Computed properties of V2ClI5 (Amm2)

The starting structure is a calculated one from the Open Quantum Materials Database.

We optimised the atoms and lattice with plane-wave r2SCAN+rVV10 in VASP, keeping the symmetry. For comparison we relaxed it with rev-vdW-DF2 (VASP).

Computing times, on virtual CPUs of a shared Intel Xeon server
Method | k-points | One run
r2SCAN+rVV10 (VASP) | 5×6×6 | not given
rev-vdW-DF2 (VASP) | 5×6×6 | not given
HSE06 (VASP) | 3×3×3 | not given
PBEsol+DMFT (w2dynamics) | 6×6×6 | 11 min on 8 CPUs
One run is the wall time to compute the 8-atom cell from scratch, at fixed geometry with those k-points, plus any analysis of its bands, orbitals and charges, which differs between methods. DMFT's k-points and times are for primitive cells, which can have fewer atoms, and one run covers its bands and all the iterations of its loop.

r2SCAN+rVV10 often misses the gap of magnetic compounds like this one. The formation energy's elemental references include the I2 molecule. The density of states is a broadened average over interpolated bands, and can be 20% or more from the value at the Fermi level itself. The spins were started parallel, and another order may lie lower.

The crystal is orthorhombic (Amm2). Its primitive cell in POSCAR format:
V2ClI5
1.0
6.4181 0 0
0 6.0693 3.44
0 -6.0693 3.44
Cl V I
1 2 5
Direct
0.5 0.2662 0.2662
0.7374 0.9998 0.9998
0.2626 0.9998 0.9998
0 0.6862 0.6862
0 0.3226 0.0131
0 0.0131 0.3226
0.5 0.9946 0.6722
0.5 0.6722 0.9946

Property | r2SCAN+rVV10 | rev-vdW-DF2
Formation energy (eV/atom) | −1.077 | −0.904
Spin moment per atom (μB) | 0.50 | 0.50
Volume per atom (Å³) | 33.50 | 32.79
Density of states at E_F (states/eV per atom) | 0.61 | 0.65

It has no band gap in r2SCAN+rVV10, and the states at the Fermi level are mainly V d and I p. Dynamical mean-field theory (PBEsol+DMFT in w2dynamics; U = 5.8 eV and J = 0.64 eV on V d; a static U of 4 eV on Cl p and 3 eV on I p) describes the paramagnet at 600 K. Such results depend on U and J, and some true Mott insulators stay metals. The paramagnet is a metal whose carriers scatter strongly off the large moments of V, so no mass enhancement is given. It has unscreened d moments of up to 2.1 μB.